Relaxed structures: ZnSnO2

Hydrostatic pressure was applied to ZnSnO2. The atoms and the lattice relaxed at each pressure.

ZnSnO2 (P4mm), at 4 GPa, relaxed in PBE+D3(BJ) (GPAW):
{"group": "P4mm", "cell": {"a": 3.834, "c": 4.02}, "sites": [["O", "2c", 0, 0.5, 0.031], ["Sn", "1b", 0.5, 0.5, 0.758], ["Zn", "1a", 0, 0, 0.1799]]}
